Monoclinic La2Ag2ZnSn from first principles

La2Ag2ZnSn was modelled from La2Pd2ZnSn (Pc; itself made from LaNiGa by substitution) by replacing Pd by Ag.

How was it computed?
The geometry is from PBEsol (420 eV cutoff) under symmetry constraints. Values from the machine-learned potential PET-OMat-S and r2SCAN follow a separate relaxation.

Computing times, on virtual CPUs of a shared Intel Xeon (Granite Rapids) server
Method | k-points | One run
PBEsol | 6×5×4 | 2.9 min on 2 CPUs
r2SCAN | 6×5×4 | 2.9 min on 2 CPUs
PET-OMat-S | n/a | under 1 s on 1 CPU
One run is the wall time to compute the 12-atom cell from scratch, at fixed geometry with those k-points, plus any analysis of its bands, orbitals and charges, which differs between methods.

The density of states is a broadened average over interpolated bands, and can be 20% or more from the value at the Fermi level itself.

Where are the atoms?
The crystal is monoclinic (Pc). Its primitive cell in POSCAR format:
La2Ag2ZnSn
1.0
2.4795 0 5.3698
0 6.0777 0
-8.8041 0 0.0309
Zn Ag Sn La
2 4 2 4
Direct
0.2991 0.6022 0.4859
0.2991 0.3978 0.9859
0.889 0.8284 0.2782
0.1184 0.3891 0.2138
0.1184 0.6109 0.7138
0.889 0.1716 0.7782
0.6915 0.1317 0.0198
0.6915 0.8683 0.5198
0.7289 0.6273 0.8779
0.2731 0.0981 0.6244
0.2731 0.9019 0.1244
0.7289 0.3727 0.3779

What is known of its stability?
At 0 K, PET-OMat-S finds no imaginary vibration in a supercell of 48 atoms.

What does the calculation predict?
Method | Formation energy (eV/atom) | Volume per atom (Å³) | Bulk modulus (GPa) | Density of states within 0.4 eV of E_F (states/eV per atom)
PBEsol | −0.429 | 23.98 | n/a | 0.72
PET-OMat-S | −0.438 | 25.40 | 54 | n/a
r2SCAN | −0.457 | 25.11 | n/a | 0.65

It has no band gap in PBEsol.